Relaxed structures: Sn2Ge3Si3

In Sn2Ge3Si3, every Ge atom was replaced by C or Pb. Each began in the structure of Sn2Ge3Si3, and the atoms and the lattice relaxed within its symmetry.

Sn2Ge3Si3 (R3m), relaxed in PBE (VASP):
{"group": "R3m", "cell": {"a": 4.152, "c": 40.789}, "sites": [["Ge", "3a", 0, 0, 0.0046], ["Ge", "3a", 0, 0, 0.2472], ["Ge", "3a", 0, 0, 0.7491], ["Si", "3a", 0, 0, 0.1882], ["Si", "3a", 0, 0, 0.4341], ["Si", "3a", 0, 0, 0.6894], ["Sn", "3a", 0, 0, 0.4985], ["Sn", "3a", 0, 0, 0.9388]]}

Sn2C3Si3 (R3m), unstable to distortion according to a learned potential, relaxed in PBE (VASP):
{"group": "R3m", "cell": {"a": 3.227, "c": 42.416}, "sites": [["C", "3a", 0, 0, 0.0057], ["C", "3a", 0, 0, 0.2642], ["C", "3a", 0, 0, 0.7308], ["Si", "3a", 0, 0, 0.2211], ["Si", "3a", 0, 0, 0.4121], ["Si", "3a", 0, 0, 0.6862], ["Sn", "3a", 0, 0, 0.4764], ["Sn", "3a", 0, 0, 0.9534]]}

Sn2Pb3Si3 (R3m), relaxed in PBE (VASP):
{"group": "R3m", "cell": {"a": 4.482, "c": 44.672}, "sites": [["Pb", "3a", 0, 0, 0.2476], ["Pb", "3a", 0, 0, 0.7567], ["Pb", "3a", 0, 0, 0.995], ["Si", "3a", 0, 0, 0.3087], ["Si", "3a", 0, 0, 0.5611], ["Si", "3a", 0, 0, 0.8174], ["Sn", "3a", 0, 0, 0.0614], ["Sn", "3a", 0, 0, 0.5021]]}
